Relaxed structures: Ga2GeSe

Films of Ga2GeSe with (110) faces were cut to different thicknesses. Each has the bulk's composition, and bare surfaces. The in-plane lattice was held at the bulk's, and all atoms relaxed.

Ga2GeSe (I-42d), relaxed in HSE06:
{"group": "I-42d", "cell": {"a": 5.749, "c": 11.627}, "sites": [["Ga", "8d", 0.2292, 0.75, 0.125], ["Ge", "4a", 0, 0, 0], ["Se", "4b", 0, 0, 0.5]]}

The (110) surface of Ga2GeSe (I-42d), 4.0 Å film, relaxed in HSE06:
8
Lattice="7.094 -0.0021 0 -2.4321 6.6641 0 0 0 15.1819" pbc="T T F"
Ge 2.391 3.15 6.041
Se -2.187 6.549 6.713
Ga 4.335 4.166 7.136
Ga 2.402 1.125 7.465
Ga 1.186 4.457 7.717
Ga 5.551 0.834 8.046
Se -0.971 3.217 8.469
Ge 1.175 6.482 9.141

The (110) surface of Ga2GeSe (I-42d), 4.0 Å film, relaxed in PBEsol:
8
Lattice="7.051 0.0001 0 -2.4153 6.6245 0 0 0 15.1819" pbc="T T F"
Ge 2.378 3.125 6.04
Se -2.162 6.516 6.703
Ga 4.301 4.144 7.146
Ga 2.388 1.12 7.474
Ga 1.18 4.432 7.708
Ga 5.509 0.832 8.036
Se -0.955 3.204 8.479
Ge 1.171 6.437 9.142

The (110) surface of Ga2GeSe (I-42d), 4.0 Å film, relaxed in r2SCAN:
8
Lattice="7.0667 -0.001 0 -2.4217 6.6388 0 0 0 15.1819" pbc="T T F"
Ge 2.388 3.137 6.065
Se -2.178 6.527 6.705
Ga 4.316 4.154 7.142
Ga 2.392 1.116 7.463
Ga 1.181 4.436 7.719
Ga 5.527 0.835 8.04
Se -0.967 3.208 8.477
Ge 1.177 6.457 9.117

The (110) surface of Ga2GeSe (I-42d), 6.1 Å film, relaxed in HSE06:
12
Lattice="7.094 -0.0021 0 -2.4321 6.6641 0 0 0 17.2034" pbc="T T F"
Ge 2.155 3.3 5.963
Se -2.312 6.632 6.72
Ga 4.286 4.206 6.888
Ga 2.418 1.062 6.967
Ga 1.371 4.078 8.265
Se -1.089 3.243 8.602
Ge 1.326 6.516 8.602
Ga 6.064 0.644 8.938
Ga 2.161 0.696 10.237
Ga 4.509 4.525 10.316
Se 2.402 3.229 10.483
Ge -0.031 0.176 11.241

The (110) surface of Ga2GeSe (I-42d), 6.1 Å film, relaxed in PBEsol:
12
Lattice="7.051 0.0001 0 -2.4153 6.6245 0 0 0 17.2034" pbc="T T F"
Ge 2.132 3.28 5.978
Se -2.306 6.598 6.711
Ga 4.237 4.174 6.93
Ga 2.391 1.053 6.991
Ga 1.384 4.034 8.279
Se -1.07 3.216 8.602
Ge 1.331 6.47 8.602
Ga 6.053 0.631 8.925
Ga 2.148 0.706 10.212
Ga 4.484 4.526 10.274
Se 2.38 3.219 10.492
Ge -0.033 0.186 11.225

The (110) surface of Ga2GeSe (I-42d), 6.1 Å film, relaxed in r2SCAN:
12
Lattice="7.0667 -0.001 0 -2.4217 6.6388 0 0 0 17.2034" pbc="T T F"
Ge 2.152 3.287 5.991
Se -2.309 6.604 6.703
Ga 4.268 4.187 6.893
Ga 2.398 1.052 6.97
Ga 1.375 4.07 8.276
Se -1.077 3.226 8.602
Ge 1.314 6.497 8.602
Ga 6.037 0.632 8.928
Ga 2.156 0.705 10.233
Ga 4.496 4.513 10.311
Se 2.394 3.225 10.5
Ge -0.029 0.171 11.213

The (110) surface of Ga2GeSe (I-42d), 8.1 Å film, relaxed in HSE06:
16
Lattice="7.094 -0.0021 0 -2.4321 6.6641 0 0 0 19.225" pbc="T T F"
Ge 2.155 3.355 6.078
Se -2.306 6.605 6.511
Ga 2.306 1.097 7.049
Ga 4.281 4.218 7.03
Ga 1.278 4.179 8.283
Ga 6.022 0.673 8.598
Se -1.12 3.253 8.618
Ge 1.269 6.601 8.639
Ga 2.475 0.674 10.627
Se 2.427 3.252 10.607
Ge -2.278 6.602 10.586
Ga 4.825 4.178 10.942
Ga 5.853 1.096 12.176
Ga 0.734 4.219 12.195
Se 1.241 6.604 12.714
Ge 5.702 3.354 13.147

The (110) surface of Ga2GeSe (I-42d), 8.1 Å film, relaxed in PBEsol:
16
Lattice="7.051 0.0001 0 -2.4153 6.6245 0 0 0 19.225" pbc="T T F"
Ge 2.108 3.342 6.132
Se -2.282 6.577 6.499
Ga 2.294 1.091 7.094
Ga 4.221 4.218 7.063
Ga 1.295 4.131 8.36
Ga 6.007 0.67 8.591
Se -1.116 3.23 8.617
Ge 1.282 6.552 8.66
Ga 2.482 0.67 10.634
Se 2.409 3.23 10.608
Ge -2.243 6.552 10.565
Ga 4.82 4.131 10.865
Ga 5.819 1.091 12.131
Ga 0.695 4.218 12.162
Se 1.244 6.577 12.726
Ge 5.634 3.342 13.093

The (110) surface of Ga2GeSe (I-42d), 8.1 Å film, relaxed in r2SCAN:
16
Lattice="7.0667 -0.001 0 -2.4217 6.6388 0 0 0 19.225" pbc="T T F"
Ge 2.148 3.342 6.107
Se -2.301 6.583 6.518
Ga 4.262 4.205 7.032
Ga 2.296 1.09 7.054
Ga 1.287 4.165 8.299
Ga 5.994 0.669 8.61
Se -1.112 3.241 8.615
Ge 1.262 6.576 8.636
Ga 2.461 0.67 10.615
Se 2.422 3.241 10.61
Ge -2.271 6.577 10.589
Ga 4.82 4.165 10.926
Ga 5.829 1.089 12.171
Ga 0.728 4.205 12.193
Se 1.232 6.582 12.707
Ge 5.682 3.341 13.118

The (110) surface of Ga2GeSe (I-42d), 10.1 Å film, relaxed in HSE06:
20
Lattice="7.094 -0.0021 0 -2.4321 6.6641 0 0 0 21.2465" pbc="T T F"
Ge 2.095 3.35 6.093
Se -2.362 6.635 6.545
Ga 4.23 4.243 6.969
Ga 2.279 1.095 7.062
Ga 1.32 4.15 8.354
Se -1.128 3.259 8.507
Ga 5.973 0.698 8.646
Ge 1.236 6.578 8.652
Ga 2.404 0.7 10.593
Se 2.413 3.274 10.623
Ge -2.354 6.61 10.623
Ga 4.828 4.164 10.653
Ga 6.052 0.812 12.601
Ge -1.094 3.247 12.594
Se 1.214 6.605 12.74
Ga 1.216 4 12.892
Ga 4.414 4.145 14.184
Ga 2.125 1.234 14.278
Se -2.381 6.608 14.701
Ge 2.232 3.546 15.154

The (110) surface of Ga2GeSe (I-42d), 10.1 Å film, relaxed in PBEsol:
20
Lattice="7.051 0.0001 0 -2.4153 6.6245 0 0 0 21.2465" pbc="T T F"
Ge 2.064 3.331 6.132
Se -2.348 6.602 6.554
Ga 4.177 4.227 7.012
Ga 2.256 1.093 7.116
Ga 1.323 4.113 8.392
Se -1.113 3.234 8.502
Ga 5.948 0.697 8.651
Ge 1.238 6.531 8.68
Ga 2.399 0.692 10.617
Se 2.404 3.252 10.623
Ga 4.808 4.134 10.63
Ge -2.333 6.567 10.623
Ga 6.019 0.798 12.595
Ge -1.076 3.224 12.566
Se 1.216 6.563 12.745
Ga 1.225 3.972 12.855
Ga 4.382 4.131 14.131
Ga 2.096 1.252 14.234
Se -2.371 6.569 14.693
Ge 2.213 3.545 15.115

The (110) surface of Ga2GeSe (I-42d), 10.1 Å film, relaxed in r2SCAN:
20
Lattice="7.0667 -0.001 0 -2.4217 6.6388 0 0 0 21.2465" pbc="T T F"
Ge 2.093 3.337 6.119
Se -2.358 6.61 6.553
Ga 4.212 4.225 6.979
Ga 2.266 1.089 7.072
Ga 1.322 4.138 8.363
Se -1.119 3.247 8.513
Ga 5.946 0.694 8.657
Ge 1.23 6.555 8.654
Ga 2.393 0.692 10.589
Se 2.406 3.26 10.623
Ge -2.344 6.584 10.623
Ga 4.814 4.153 10.658
Ga 6.03 0.814 12.589
Ge -1.092 3.237 12.593
Se 1.211 6.577 12.734
Ga 1.21 3.978 12.884
Ga 4.398 4.136 14.174
Ga 2.118 1.233 14.268
Se -2.373 6.589 14.694
Ge 2.227 3.528 15.127
